SrPb5Te6 (P-31m)

This crystal was built from SrTe (P63/mmc) by replacing 83.3% of the Sr by Pb in an ordered pattern.

Structure relaxed by r2SCAN in the program VASP. Relaxed separately: the hybrid HSE06 (VASP), PBEsol (GPAW) and the machine-learned potential SevenNet-l3i5.

Computing times, on virtual CPUs of a shared Intel Xeon server
Method | k-points | One run
r2SCAN (VASP) | 4×4×3 | not given
PBEsol (GPAW) | 4×4×3 | 9.5 min on 2 CPUs
mBJ (VASP) | 4×4×3 | not given
HSE06 (VASP) | 2×2×2 | not given
SevenNet-l3i5 | n/a | under 1 s on 1 CPU
One run is the wall time to compute the 12-atom cell from scratch, at fixed geometry with those k-points, plus any analysis of its bands, orbitals and charges, which differs between methods. Semilocal runs correct the energies, forces and stresses of HSE06 (VASP) for a coarse k-mesh, and a single run's time leaves them out.

Spin-orbit coupling is left out of the properties listed below, though the crystal holds Pb and Te. The HSE06 k-mesh is coarse, which can put its gap about 0.05 eV off.

The crystal is trigonal (P-31m). Its primitive cell in POSCAR format:
SrPb5Te6
1.0
-6.869 3.9658 0
-6.869 -3.9658 0
0 0 7.9173
Pb Sr Te
5 1 6
Direct
0 0 0
0.3333 0.3333 0
0.6667 0.6667 0
0.3333 0.3333 0.5
0.6667 0.6667 0.5
0 0 0.5
0.3369 0.6631 0.2479
0.6631 0 0.2479
0 0.3369 0.2479
0 0.6631 0.7521
0.3369 0 0.7521
0.6631 0.3369 0.7521

Sr has 6 Te at 3.34 Å.

Property | r2SCAN | HSE06 | PBEsol | SevenNet-l3i5
Band gap (eV) | 0.41 | 0.50 | 0.00 | n/a
Formation energy (eV/atom) | −0.721 | −0.672 | −0.545 | −0.604
Volume per atom (Å³) | 35.95 | 35.65 | 34.28 | 36.03
Bulk modulus (GPa) | 40 | n/a | 41 | 35
Harmonic-mean electron mass (m_e) | 0.189 | 0.181 | n/a | n/a
Harmonic-mean hole mass (m_e) | 0.25 | 0.23 | n/a | n/a
Shear modulus (GPa) | 21 | n/a | 20 | 17
Debye temperature from elasticity (K) | 169 | n/a | 164 | 153

In r2SCAN the gap is indirect; the valence edge is mainly Te p and Pb s; the conduction edge is mainly Pb p.

At 0 K, PBEsol finds no imaginary vibration at the zone centre.